Relaxed structures: MoSSe

In MoSSe, every Mo atom was replaced by Sn or W. Each began in the structure of MoSSe, and the atoms and the lattice relaxed within its symmetry.

SnSSe (P3m1), unstable to distortion according to a learned potential, relaxed in PBE+D3(BJ) (GPAW):
{"group": "P3m1", "cell": {"a": 3.709, "c": 23.037}, "sites": [["S", "1b", "1/3", "2/3", 0.3039], ["S", "1b", "1/3", "2/3", 0.4435], ["S", "1b", "1/3", "2/3", 0.9451], ["S", "1c", "2/3", "1/3", 0.1979], ["Se", "1b", "1/3", "2/3", 0.7989], ["Se", "1c", "2/3", "1/3", 0.0533], ["Se", "1c", "2/3", "1/3", 0.5508], ["Se", "1c", "2/3", "1/3", 0.7026], ["Sn", "1b", "1/3", "2/3", 0.1292], ["Sn", "1b", "1/3", "2/3", 0.6248], ["Sn", "1c", "2/3", "1/3", 0.373], ["Sn", "1c", "2/3", "1/3", 0.877]]}

SnSSe (P3m1), held on the lattice of MoSSe, relaxed in PBE+D3(BJ) (GPAW):
{"group": "P3m1", "cell": {"a": 3.211, "c": 24.789}, "sites": [["S", "1b", "1/3", "2/3", 0.3002], ["S", "1b", "1/3", "2/3", 0.4385], ["S", "1b", "1/3", "2/3", 0.9571], ["S", "1c", "2/3", "1/3", 0.2044], ["Se", "1b", "1/3", "2/3", 0.7967], ["Se", "1c", "2/3", "1/3", 0.0479], ["Se", "1c", "2/3", "1/3", 0.5335], ["Se", "1c", "2/3", "1/3", 0.711], ["Sn", "1b", "1/3", "2/3", 0.1358], ["Sn", "1b", "1/3", "2/3", 0.6197], ["Sn", "1c", "2/3", "1/3", 0.3688], ["Sn", "1c", "2/3", "1/3", 0.8863]]}
